Relaxed structures: Mo15Co

One point defect at a time was put into Mo15Co: Mo vacancy (site 1 of 4); Mo vacancy (site 2 of 4). The perfect cell has 32 atoms. Its lattice was held, and the atoms relaxed.

A neutral Mo vacancy (site 1 of 4) in Mo15Co (Pm-3m), 32-atom cell, spin-polarized, relaxed in r2SCAN (VASP):
{"group": "Fm-3m", "cell": {"a": 12.555}, "sites": [["Co", "8c", 0.25, 0.25, 0.25], ["Mo", "4b", 0, 0, 0.5], ["Mo", "24d", 0, 0.25, 0.25], ["Mo", "24e", 0, 0, 0.2477], ["Mo", "32f", 0.124, 0.124, 0.124], ["Mo", "32f", 0.1253, 0.1253, 0.3747]]}

A neutral Mo vacancy (site 1 of 4) in Mo15Co (Pm-3m), 32-atom cell, spin-polarized, relaxed in PBEsol (VASP):
{"group": "Fm-3m", "cell": {"a": 12.451}, "sites": [["Co", "8c", 0.25, 0.25, 0.25], ["Mo", "4b", 0, 0, 0.5], ["Mo", "24d", 0, 0.25, 0.25], ["Mo", "24e", 0, 0, 0.2475], ["Mo", "32f", 0.124, 0.124, 0.124], ["Mo", "32f", 0.125, 0.125, 0.375]]}

A neutral Mo vacancy (site 2 of 4) in Mo15Co (Pm-3m), 32-atom cell, spin-polarized, relaxed in r2SCAN (VASP):
{"group": "I4/mmm", "cell": {"a": 8.878, "c": 12.555}, "sites": [["Co", "4c", 0, 0.5, 0], ["Mo", "2b", 0, 0, 0.5], ["Mo", "4d", 0, 0.5, 0.25], ["Mo", "4e", 0, 0, 0.2479], ["Mo", "8f", 0.25, 0.25, 0.25], ["Mo", "8h", 0.2484, 0.2484, 0], ["Mo", "16n", 0, 0.2486, 0.1243], ["Mo", "16n", 0, 0.2498, 0.3748]]}

A neutral Mo vacancy (site 2 of 4) in Mo15Co (Pm-3m), 32-atom cell, spin-polarized, relaxed in PBEsol (VASP):
{"group": "I4/mmm", "cell": {"a": 8.804, "c": 12.451}, "sites": [["Co", "4c", 0, 0.5, 0], ["Mo", "2b", 0, 0, 0.5], ["Mo", "4d", 0, 0.5, 0.25], ["Mo", "4e", 0, 0, 0.2479], ["Mo", "8f", 0.25, 0.25, 0.25], ["Mo", "8h", 0.2482, 0.2482, 0], ["Mo", "16n", 0, 0.2484, 0.1243], ["Mo", "16n", 0, 0.2496, 0.375]]}
